Relaxed structures: GeSi3O8

One point defect at a time was put into GeSi3O8: O vacancy (site 1 of 3); O vacancy (site 2 of 3); Si vacancy (site 2 of 2). The perfect cell has 24 atoms. Its lattice was held, and the atoms relaxed.

A neutral O vacancy (site 1 of 3) in GeSi3O8 (Cmmm), 24-atom cell, relaxed in r2SCAN (VASP):
23
Lattice="0 5.9699 0 6.02 0 0 -3.01 -2.9849 -5.4543" pbc="T T T"
Si 3.01 -0.085 -5.442
Si 0 2.946 -5.413
O 0 -1.758 -4.195
O 3.01 -1.231 -4.151
O 3.01 1.135 -4.17
Si 0 0.077 -4.137
O 0 1.819 -4.127
Si 3.01 2.927 -4.117
O -1.115 -0.023 -2.722
O 1.115 -0.023 -2.722
Ge 3.01 -0.027 -2.711
O 1.893 2.955 -2.74
O 4.127 2.955 -2.74
Ge 0 3.332 -2.527
Si 0 0.123 -1.363
Si 3.01 2.961 -1.378
O 3.01 1.159 -1.291
O 0 1.792 -1.285
O 3.01 4.763 -1.309
O 1.822 3.003 -0.039
O 4.198 3.003 -0.039
O 1.148 5.892 -0.04
O 4.872 5.892 -0.04

A neutral O vacancy (site 1 of 3) in GeSi3O8 (Cmmm), 24-atom cell, relaxed in PBEsol (GPAW):
23
Lattice="0 6.0115 0 6.0504 0 0 -3.0252 -3.0057 -5.4917" pbc="T T T"
Si 3.025 -0.085 -5.48
Si 0 2.968 -5.45
O 0 -1.765 -4.23
O 3.025 -1.239 -4.179
Si 0 0.082 -4.166
O 3.025 1.141 -4.197
O 0 1.841 -4.142
Si 3.025 2.948 -4.144
O 1.902 2.974 -2.76
O 4.148 2.974 -2.76
O -1.121 -0.03 -2.741
O 1.121 -0.03 -2.741
Ge 3.025 -0.027 -2.729
Ge 0 3.358 -2.55
Si 0 0.117 -1.37
Si 3.025 2.982 -1.39
O 3.025 1.167 -1.299
O 0 1.805 -1.298
O 3.025 4.797 -1.316
O 1.831 3.03 -0.041
O 4.22 3.03 -0.041
O 1.155 5.928 -0.038
O 4.896 5.928 -0.038

A neutral O vacancy (site 2 of 3) in GeSi3O8 (Cmmm), 24-atom cell, relaxed in r2SCAN (VASP):
{"group": "Imm2", "cell": {"a": 5.97, "b": 10.909, "c": 6.02}, "sites": [["Ge", "4d", 0, 0.2498, 0.4995], ["O", "2a", 0, 0, 0.1941], ["O", "2a", 0, 0, 0.8069], ["O", "2b", 0, 0.5, 0.2016], ["O", "4d", 0, 0.2483, 0.8134], ["O", "4d", 0, 0.2524, 0.1853], ["O", "8e", 0.1972, 0.3818, 0.5082], ["O", "8e", 0.1987, 0.1181, 0.4966], ["Si", "2a", 0, 0, 0.4983], ["Si", "2b", 0, 0.5, 0.4884], ["Si", "4d", 0, 0.1236, 0.0024], ["Si", "4d", 0, 0.3829, 0.9924]]}

A neutral O vacancy (site 2 of 3) in GeSi3O8 (Cmmm), 24-atom cell, relaxed in PBEsol (GPAW):
{"group": "Imm2", "cell": {"a": 6.011, "b": 10.983, "c": 6.05}, "sites": [["Ge", "4d", 0, 0.2498, 0.5011], ["O", "2a", 0, 0, 0.1933], ["O", "2a", 0, 0, 0.8061], ["O", "2b", 0, 0.5, 0.7982], ["O", "4d", 0, 0.2481, 0.1868], ["O", "4d", 0, 0.2527, 0.8152], ["O", "8e", 0.1972, 0.3817, 0.4907], ["O", "8e", 0.1987, 0.118, 0.5041], ["Si", "2a", 0, 0, 0.5016], ["Si", "2b", 0, 0.5, 0.5096], ["Si", "4d", 0, 0.1236, 0.9977], ["Si", "4d", 0, 0.3829, 0.0083]]}

A neutral Si vacancy (site 2 of 2) in GeSi3O8 (Cmmm), 24-atom cell, spin-polarized, relaxed in r2SCAN (VASP):
23
Lattice="0 5.9699 0 6.02 0 0 -3.01 -2.9849 -5.4543" pbc="T T T"
Si 3.01 0 -5.442
O -1.755 2.985 -5.316
O 1.755 2.985 -5.316
O 0 -1.796 -4.153
O 3.01 -1.197 -4.168
O 3.01 1.197 -4.168
O 0 1.796 -4.153
Si 0 0 -4.098
Si 3.01 2.985 -4.146
O -1.173 0 -2.884
O 1.173 0 -2.884
Ge 3.01 0 -2.706
Ge 0 2.985 -2.717
O 1.895 2.985 -2.721
O 4.125 2.985 -2.721
O 3.01 1.182 -1.295
O 0 1.853 -1.278
Si 3.01 2.985 -1.348
O 0 4.117 -1.278
O 3.01 4.788 -1.295
Si 3.01 0 -0.005
O 1.849 2.985 -0.009
O 4.171 2.985 -0.009

A neutral Si vacancy (site 2 of 2) in GeSi3O8 (Cmmm), 24-atom cell, spin-polarized, relaxed in PBEsol (GPAW):
23
Lattice="0 6.0115 0 6.0504 0 0 -3.0252 -3.0057 -5.4917" pbc="T T T"
O -1.763 3.006 -5.364
O 1.763 3.006 -5.364
O 0 -1.804 -4.17
O 3.025 -1.207 -4.203
O 3.025 1.207 -4.203
O 0 1.804 -4.17
Si 3.025 3.006 -4.189
Si 0 0 -4.111
O -1.183 0 -2.888
O 1.183 0 -2.888
Ge 3.025 0 -2.734
Ge 0 3.006 -2.72
O 1.905 3.006 -2.743
O 4.146 3.006 -2.743
Si 3.025 3.006 -1.362
O 3.025 1.192 -1.304
O 0 1.84 -1.284
O 0 4.171 -1.284
O 3.025 4.819 -1.304
Si 3.025 0 0
Si 0 3.006 -0.002
O 1.856 3.006 -0.014
O 4.195 3.006 -0.014
